Relaxed structures: Zr2PbC

Films of Zr2PbC with (11-20) faces were cut to different thicknesses. Each has the bulk's composition, and bare surfaces. The in-plane lattice was held at the bulk's, and all atoms relaxed.

The (11-20) surface of Zr2PbC (P63/mmc), 5.1 Å film, relaxed in r2SCAN:
24
Lattice="14.8502 0 0 0 5.903 0 0 0 16.37" pbc="T T F"
Pb 11.138 0.603 6.53
Pb 3.713 5.3 6.53
Zr 1.114 1.102 6.565
Zr 6.311 1.102 6.565
Zr 8.539 4.801 6.565
Zr 13.736 4.801 6.565
C 0 2.952 6.67
C 7.425 2.952 6.67
C 0 0 8.185
C 7.425 0 8.185
Zr 8.735 1.987 8.185
Zr 13.54 1.987 8.185
Pb 3.713 2.084 8.185
Pb 11.138 3.819 8.185
Zr 1.31 3.916 8.185
Zr 6.115 3.916 8.185
C 0 2.952 9.7
C 7.425 2.952 9.7
Pb 11.138 0.603 9.84
Zr 1.114 1.102 9.805
Zr 6.311 1.102 9.805
Zr 8.539 4.801 9.805
Zr 13.736 4.801 9.805
Pb 3.713 5.3 9.84

The (11-20) surface of Zr2PbC (P63/mmc), 5.1 Å film, relaxed in PBEsol:
24
Lattice="14.778 0 0 0 5.837 0 0 0 16.37" pbc="T T F"
Pb 11.084 0.64 6.549
Pb 3.695 5.197 6.549
Zr 1.13 1.09 6.603
Zr 6.259 1.09 6.603
Zr 8.519 4.747 6.603
Zr 13.648 4.747 6.603
C 0 2.919 6.668
C 7.389 2.919 6.668
C 0 0 8.185
C 7.389 0 8.185
Zr 8.679 1.948 8.185
Zr 13.488 1.948 8.185
Pb 3.695 2.071 8.185
Pb 11.084 3.766 8.185
Zr 1.29 3.889 8.185
Zr 6.099 3.889 8.185
C 0 2.919 9.702
C 7.389 2.919 9.702
Pb 11.084 0.64 9.821
Zr 1.13 1.09 9.767
Zr 6.259 1.09 9.767
Zr 8.519 4.747 9.767
Zr 13.648 4.747 9.767
Pb 3.695 5.197 9.821

The (11-20) surface of Zr2PbC (P63/mmc), 6.7 Å film, relaxed in r2SCAN:
32
Lattice="14.8502 0 0 0 5.903 0 0 0 18.055" pbc="T T F"
Pb 11.138 0.709 6.514
Zr 1.115 1.116 6.517
Zr 6.31 1.116 6.517
Zr 8.54 4.787 6.517
Zr 13.735 4.787 6.517
Pb 3.713 5.194 6.514
C 0 2.952 6.7
C 7.425 2.952 6.7
Pb 3.713 2.138 7.838
Pb 11.138 3.765 7.838
C 0 0 8.121
C 7.425 0 8.121
Zr 8.69 1.971 8.225
Zr 13.586 1.971 8.225
Zr 1.264 3.932 8.225
Zr 6.161 3.932 8.225
Zr 1.264 0.98 9.83
Zr 6.161 0.98 9.83
Zr 8.69 4.923 9.83
Zr 13.586 4.923 9.83
C 0 2.952 9.934
C 7.425 2.952 9.934
Pb 11.138 0.813 10.217
Pb 3.713 5.09 10.217
C 0 0 11.355
C 7.425 0 11.355
Zr 8.54 1.835 11.538
Zr 13.735 1.835 11.538
Pb 3.713 2.243 11.541
Pb 11.138 3.66 11.541
Zr 1.115 4.068 11.538
Zr 6.31 4.068 11.538

The (11-20) surface of Zr2PbC (P63/mmc), 6.7 Å film, relaxed in PBEsol:
32
Lattice="14.778 0 0 0 5.837 0 0 0 18.055" pbc="T T F"
Pb 11.084 0.734 6.578
Zr 1.12 1.099 6.557
Zr 6.269 1.099 6.557
Zr 8.509 4.738 6.557
Zr 13.658 4.738 6.557
Pb 3.695 5.103 6.578
C 0 2.919 6.703
C 7.389 2.919 6.703
Pb 3.695 2.103 7.896
Pb 11.084 3.734 7.896
C 0 0 8.136
C 7.389 0 8.136
Zr 8.64 1.945 8.236
Zr 13.527 1.945 8.236
Zr 1.251 3.892 8.236
Zr 6.138 3.892 8.236
Zr 1.251 0.973 9.819
Zr 6.138 0.973 9.819
Zr 8.64 4.864 9.819
Zr 13.527 4.864 9.819
C 0 2.919 9.919
C 7.389 2.919 9.919
Pb 11.084 0.815 10.159
Pb 3.695 5.022 10.159
C 0 0 11.352
C 7.389 0 11.352
Zr 8.509 1.819 11.498
Zr 13.658 1.819 11.498
Pb 3.695 2.184 11.477
Pb 11.084 3.653 11.477
Zr 1.12 4.018 11.498
Zr 6.269 4.018 11.498

The (11-20) surface of Zr2PbC (P63/mmc), 8.4 Å film, relaxed in r2SCAN:
40
Lattice="14.8502 0 0 0 5.903 0 0 0 19.74" pbc="T T F"
Pb 11.138 0.732 6.338
Pb 3.713 5.171 6.338
Zr 1.135 1.097 6.542
Zr 6.29 1.097 6.542
Zr 8.56 4.806 6.542
Zr 13.716 4.806 6.542
C 0 2.952 6.675
C 7.425 2.952 6.675
Pb 3.713 2.028 7.965
Pb 11.138 3.875 7.965
C 0 0 8.15
C 7.425 0 8.15
Zr 8.702 1.971 8.163
Zr 13.573 1.971 8.163
Zr 1.277 3.933 8.163
Zr 6.148 3.933 8.163
Pb 11.138 0.835 9.87
Zr 1.213 1.008 9.87
Zr 6.212 1.008 9.87
C 0 2.952 9.87
C 7.425 2.952 9.87
Zr 8.638 4.895 9.87
Zr 13.637 4.895 9.87
Pb 3.713 5.068 9.87
C 0 0 11.59
C 7.425 0 11.59
Zr 8.702 1.971 11.577
Zr 13.573 1.971 11.577
Zr 1.277 3.933 11.577
Zr 6.148 3.933 11.577
Pb 3.713 2.028 11.775
Pb 11.138 3.875 11.775
C 0 2.952 13.065
C 7.425 2.952 13.065
Zr 1.135 1.097 13.198
Zr 6.29 1.097 13.198
Zr 8.56 4.806 13.198
Zr 13.716 4.806 13.198
Pb 11.138 0.732 13.402
Pb 3.713 5.171 13.402

The (11-20) surface of Zr2PbC (P63/mmc), 8.4 Å film, relaxed in PBEsol:
40
Lattice="14.778 0 0 0 5.837 0 0 0 19.74" pbc="T T F"
Pb 11.084 0.757 6.395
Pb 3.695 5.08 6.395
Zr 1.142 1.082 6.593
Zr 6.247 1.082 6.593
Zr 8.531 4.755 6.593
Zr 13.636 4.755 6.593
C 0 2.919 6.696
C 7.389 2.919 6.696
Pb 3.695 2.012 8.001
Pb 11.084 3.825 8.001
C 0 0 8.171
C 7.389 0 8.171
Zr 8.654 1.942 8.186
Zr 13.513 1.942 8.186
Zr 1.265 3.895 8.186
Zr 6.124 3.895 8.186
Pb 11.084 0.855 9.87
Zr 1.216 0.996 9.87
Zr 6.173 0.996 9.87
C 0 2.919 9.87
C 7.389 2.919 9.87
Zr 8.605 4.841 9.87
Zr 13.562 4.841 9.87
Pb 3.695 4.982 9.87
C 0 0 11.569
C 7.389 0 11.569
Zr 8.654 1.942 11.554
Zr 13.513 1.942 11.554
Zr 1.265 3.895 11.554
Zr 6.124 3.895 11.554
Pb 3.695 2.012 11.739
Pb 11.084 3.825 11.739
C 0 2.919 13.044
C 7.389 2.919 13.044
Zr 1.142 1.082 13.147
Zr 6.247 1.082 13.147
Zr 8.531 4.755 13.147
Zr 13.636 4.755 13.147
Pb 11.084 0.757 13.345
Pb 3.695 5.08 13.345
